Relaxed structures: Nb3TiC2Ge2

In Nb3TiC2Ge2, one Ti atom in 4 was replaced by V or Zr. All runs used one cell of 32 atoms, in which the atoms and the lattice relaxed.

V substituting for Ti in Nb3TiC2Ge2 (P3m1), 1 in 4, relaxed in r2SCAN:
{"group": "P3m1", "cell": {"a": 6.402, "c": 12.637}, "sites": [["C", "1c", "2/3", "1/3", 0.0851], ["C", "1c", "2/3", "1/3", 0.5918], ["C", "3d", 0.1653, 0.3306, 0.5915], ["C", "3d", 0.167, 0.3341, 0.0842], ["Ge", "1a", 0, 0, 0.8446], ["Ge", "1b", "1/3", "2/3", 0.3393], ["Ge", "3d", 0.0135, 0.5068, 0.8462], ["Ge", "3d", 0.3326, 0.1663, 0.3386], ["Nb", "1a", 0, 0, 0.1786], ["Nb", "1a", 0, 0, 0.4977], ["Nb", "1b", "1/3", "2/3", 0.6814], ["Nb", "3d", 0.0012, 0.5006, 0.1799], ["Nb", "3d", 0.3334, 0.1667, 0.6861], ["Nb", "3d", 0.5003, 0.0006, 0.4975], ["Ti", "3d", 0.3343, 0.1672, 0.9981], ["V", "1b", "1/3", "2/3", 0.0067]]}

V substituting for Ti in Nb3TiC2Ge2 (P3m1), 1 in 4, relaxed in PBEsol:
{"group": "P3m1", "cell": {"a": 6.319, "c": 12.689}, "sites": [["C", "1c", "2/3", "1/3", 0.0848], ["C", "1c", "2/3", "1/3", 0.5919], ["C", "3d", 0.1655, 0.331, 0.5916], ["C", "3d", 0.1675, 0.335, 0.0837], ["Ge", "1a", 0, 0, 0.8449], ["Ge", "1b", "1/3", "2/3", 0.3392], ["Ge", "3d", 0.0126, 0.5063, 0.8464], ["Ge", "3d", 0.3322, 0.1661, 0.3386], ["Nb", "1a", 0, 0, 0.1778], ["Nb", "1a", 0, 0, 0.4983], ["Nb", "1b", "1/3", "2/3", 0.6817], ["Nb", "3d", 0.0007, 0.5004, 0.1796], ["Nb", "3d", 0.3335, 0.1668, 0.686], ["Nb", "3d", 0.5003, 0.0006, 0.498], ["Ti", "3d", 0.3346, 0.1673, 0.9982], ["V", "1b", "1/3", "2/3", 0.0061]]}

V substituting for Ti in Nb3TiC2Ge2 (P3m1), 1 in 4, relaxed in HSE06:
{"group": "P3m1", "cell": {"a": 6.359, "c": 12.617}, "sites": [["C", "1c", "2/3", "1/3", 0.0852], ["C", "1c", "2/3", "1/3", 0.5918], ["C", "3d", 0.1653, 0.3306, 0.5914], ["C", "3d", 0.1664, 0.3328, 0.0841], ["Ge", "1a", 0, 0, 0.8447], ["Ge", "1b", "1/3", "2/3", 0.3393], ["Ge", "3d", 0.0132, 0.5066, 0.8462], ["Ge", "3d", 0.3331, 0.1666, 0.3385], ["Nb", "1a", 0, 0, 0.1777], ["Nb", "1a", 0, 0, 0.4982], ["Nb", "1b", "1/3", "2/3", 0.681], ["Nb", "3d", 0.0019, 0.5009, 0.1789], ["Nb", "3d", 0.3333, 0.1667, 0.6854], ["Nb", "3d", 0.5003, 0.0005, 0.4983], ["Ti", "3d", 0.3344, 0.1672, 0.999], ["V", "1b", "1/3", "2/3", 0.0081]]}

Zr substituting for Ti in Nb3TiC2Ge2 (P3m1), 1 in 4, relaxed in r2SCAN:
{"group": "P3m1", "cell": {"a": 6.43, "c": 12.776}, "sites": [["C", "1c", "2/3", "1/3", 0.0888], ["C", "1c", "2/3", "1/3", 0.5892], ["C", "3d", 0.1633, 0.3266, 0.09], ["C", "3d", 0.1684, 0.3369, 0.5897], ["Ge", "1a", 0, 0, 0.8431], ["Ge", "1b", "1/3", "2/3", 0.3402], ["Ge", "3d", 0.3349, 0.1675, 0.3409], ["Ge", "3d", 0.5102, 0.0204, 0.8398], ["Nb", "1a", 0, 0, 0.1851], ["Nb", "1a", 0, 0, 0.4965], ["Nb", "1b", "1/3", "2/3", 0.6858], ["Nb", "3d", 0.0006, 0.5003, 0.497], ["Nb", "3d", 0.3326, 0.1663, 0.6799], ["Nb", "3d", 0.5006, 0.0011, 0.1838], ["Ti", "3d", 0.3333, 0.1666, 0.0024], ["Zr", "1b", "1/3", "2/3", 0.9918]]}

Zr substituting for Ti in Nb3TiC2Ge2 (P3m1), 1 in 4, relaxed in PBEsol:
{"group": "P3m1", "cell": {"a": 6.346, "c": 12.832}, "sites": [["C", "1c", "2/3", "1/3", 0.088], ["C", "1c", "2/3", "1/3", 0.5894], ["C", "3d", 0.1634, 0.3268, 0.0896], ["C", "3d", 0.1681, 0.3362, 0.5899], ["Ge", "1a", 0, 0, 0.8433], ["Ge", "1b", "1/3", "2/3", 0.3402], ["Ge", "3d", 0.335, 0.1675, 0.3408], ["Ge", "3d", 0.5096, 0.0192, 0.8401], ["Nb", "1a", 0, 0, 0.1845], ["Nb", "1a", 0, 0, 0.497], ["Nb", "1b", "1/3", "2/3", 0.6856], ["Nb", "3d", 0.0007, 0.5003, 0.4976], ["Nb", "3d", 0.3326, 0.1663, 0.6802], ["Nb", "3d", 0.5004, 0.0009, 0.1829], ["Ti", "3d", 0.333, 0.1665, 0.0024], ["Zr", "1b", "1/3", "2/3", 0.9923]]}

Zr substituting for Ti in Nb3TiC2Ge2 (P3m1), 1 in 4, relaxed in HSE06:
{"group": "P3m1", "cell": {"a": 6.382, "c": 12.777}, "sites": [["C", "1c", "2/3", "1/3", 0.0885], ["C", "1c", "2/3", "1/3", 0.5891], ["C", "3d", 0.163, 0.326, 0.0899], ["C", "3d", 0.1683, 0.3367, 0.5896], ["Ge", "1a", 0, 0, 0.8429], ["Ge", "1b", "1/3", "2/3", 0.3402], ["Ge", "3d", 0.3351, 0.1676, 0.341], ["Ge", "3d", 0.5099, 0.0198, 0.8397], ["Nb", "1a", 0, 0, 0.1847], ["Nb", "1a", 0, 0, 0.4972], ["Nb", "1b", "1/3", "2/3", 0.6849], ["Nb", "3d", 0.0006, 0.5003, 0.4977], ["Nb", "3d", 0.3327, 0.1663, 0.6793], ["Nb", "3d", 0.5006, 0.0011, 0.183], ["Ti", "3d", 0.3331, 0.1666, 0.0035], ["Zr", "1b", "1/3", "2/3", 0.9927]]}
